Relaxed structures: LaYP2

The amount of Se in LaYP2 was varied, by putting it in place of one P atom in cells of 28, 16 and 8 atoms. In each cell the atoms and the lattice relaxed.

LaYP2 (R-3m), relaxed in HSE12s:
{"group": "R-3m", "cell": {"a": 4.146, "c": 20.281}, "sites": [["La", "3a", 0, 0, 0], ["P", "6c", 0, 0, 0.2454], ["Y", "3b", 0, 0, 0.5]]}

LaYP2 (R-3m), relaxed in HSE06:
{"group": "R-3m", "cell": {"a": 4.144, "c": 20.271}, "sites": [["La", "3a", 0, 0, 0], ["P", "6c", 0, 0, 0.2455], ["Y", "3b", 0, 0, 0.5]]}

Se substituting for P in LaYP2 (R-3m), 7.14% Se, relaxed in r2SCAN:
{"group": "R3", "cell": {"a": 10.999, "c": 20.37}, "sites": [["La", "3a", 0, 0, 0.0003], ["La", "9b", 0.0469, 0.8098, 0.6665], ["La", "9b", 0.1386, 0.4229, 0.0018], ["P", "3a", 0, 0, 0.7547], ["P", "9b", 0.0479, 0.8089, 0.9121], ["P", "9b", 0.0485, 0.8114, 0.4205], ["P", "9b", 0.1426, 0.4275, 0.2455], ["P", "9b", 0.144, 0.4294, 0.7553], ["Se", "3a", 0, 0, 0.2443], ["Y", "3a", 0, 0, 0.5], ["Y", "9b", 0.0492, 0.8034, 0.165], ["Y", "9b", 0.1427, 0.4297, 0.5002]]}

Se substituting for P in LaYP2 (R-3m), 7.14% Se, relaxed in PBEsol:
{"group": "R3", "cell": {"a": 10.845, "c": 20.076}, "sites": [["La", "3a", 0, 0, 0.9997], ["La", "9b", 0.0491, 0.2433, 0.6651], ["La", "9b", 0.1431, 0.7136, 0.0001], ["P", "3a", 0, 0, 0.2453], ["P", "9b", 0.0481, 0.2373, 0.9113], ["P", "9b", 0.0482, 0.239, 0.4211], ["P", "9b", 0.1423, 0.7144, 0.7546], ["P", "9b", 0.1449, 0.7154, 0.2462], ["Se", "3a", 0, 0, 0.7556], ["Y", "3a", 0, 0, 0.5], ["Y", "9b", 0.0465, 0.2372, 0.1665], ["Y", "9b", 0.1374, 0.7159, 0.5015]]}

Se substituting for P in LaYP2 (R-3m), 7.14% Se, relaxed in HSE06:
{"group": "R3", "cell": {"a": 10.963, "c": 20.281}, "sites": [["La", "3a", 0, 0, 0.9998], ["La", "9b", 0.0491, 0.244, 0.6648], ["La", "9b", 0.1431, 0.7135, 0.0002], ["P", "3a", 0, 0, 0.2454], ["P", "9b", 0.048, 0.2372, 0.9114], ["P", "9b", 0.0483, 0.2391, 0.4211], ["P", "9b", 0.1423, 0.7146, 0.7545], ["P", "9b", 0.1448, 0.7152, 0.2462], ["Se", "3a", 0, 0, 0.7556], ["Y", "3a", 0, 0, 0.5], ["Y", "9b", 0.0464, 0.237, 0.1664], ["Y", "9b", 0.1367, 0.7159, 0.5017]]}

Se substituting for P in LaYP2 (R-3m), 12.5% Se, relaxed in r2SCAN:
{"group": "R3m", "cell": {"a": 8.312, "c": 20.384}, "sites": [["La", "3a", 0, 0, 0.9997], ["La", "9b", 0.0045, 0.5023, 0.9984], ["P", "3a", 0, 0, 0.2458], ["P", "9b", 0.0001, 0.5001, 0.2452], ["P", "9b", 0.0002, 0.5001, 0.7545], ["Se", "3a", 0, 0, 0.756], ["Y", "3a", 0, 0, 0.4998], ["Y", "9b", 0.1706, 0.3413, 0.8348]]}

Se substituting for P in LaYP2 (R-3m), 12.5% Se, relaxed in PBEsol:
{"group": "R3m", "cell": {"a": 8.198, "c": 20.096}, "sites": [["La", "3a", 0, 0, 0.0003], ["La", "9b", 0.1687, 0.3374, 0.3348], ["P", "3a", 0, 0, 0.7541], ["P", "9b", 0.1667, 0.3334, 0.0881], ["P", "9b", 0.1668, 0.3335, 0.5789], ["Se", "3a", 0, 0, 0.2441], ["Y", "3a", 0, 0, 0.5002], ["Y", "9b", 0.0074, 0.5037, 0.4986]]}

Se substituting for P in LaYP2 (R-3m), 12.5% Se, relaxed in HSE06:
{"group": "R3m", "cell": {"a": 8.285, "c": 20.294}, "sites": [["La", "3a", 0, 0, 0.0003], ["La", "9b", 0.169, 0.3379, 0.3349], ["P", "3a", 0, 0, 0.7541], ["P", "9b", 0.1667, 0.3334, 0.0881], ["P", "9b", 0.1668, 0.3336, 0.5789], ["Se", "3a", 0, 0, 0.2441], ["Y", "3a", 0, 0, 0.5002], ["Y", "9b", 0.008, 0.504, 0.4985]]}

Se substituting for P in LaYP2 (R-3m), 25% Se, relaxed in r2SCAN:
8
Lattice="-4.1552 0 0 2.0776 -3.5985 0 0 2.399 13.6727" pbc="T T T"
P 0 -2.399 1.8
Y -2.078 -1.2 3.253
Se 0 0 5.025
La -2.078 1.2 7.021
P -2.078 -1.2 8.663
Y 0 0 10.303
P -2.078 1.2 11.859
La -2.078 -1.2 13.604

Se substituting for P in LaYP2 (R-3m), 25% Se, relaxed in PBEsol:
8
Lattice="-4.1003 0 0 2.0502 -3.551 0 0 2.3673 13.4689" pbc="T T T"
P 0 -2.367 1.764
Y -2.05 -1.184 3.215
Se 0 0 4.953
La -2.05 1.184 6.906
P -2.05 -1.184 8.538
Y 0 0 10.146
P -2.05 1.184 11.682
La -2.05 -1.184 13.406

Se substituting for P in LaYP2 (R-3m), 25% Se, relaxed in HSE12s:
8
Lattice="-4.1436 0 0 2.0718 -3.5885 0 0 2.3923 13.6195" pbc="T T T"
P 0 -2.392 1.792
Y -2.072 -1.196 3.236
Se 0 0 5.005
La -2.072 1.196 7.001
P -2.072 -1.196 8.634
Y 0 0 10.263
P -2.072 1.196 11.812
La -2.072 -1.196 13.545

Se substituting for P in LaYP2 (R-3m), 25% Se, relaxed in HSE06:
8
Lattice="-4.1417 0 0 2.0708 -3.5868 0 0 2.3912 13.6117" pbc="T T T"
P 0 -2.391 1.789
Y -2.071 -1.196 3.233
Se 0 0 5.005
La -2.071 1.196 6.998
P -2.071 -1.196 8.627
Y 0 0 10.259
P -2.071 1.196 11.806
La -2.071 -1.196 13.536
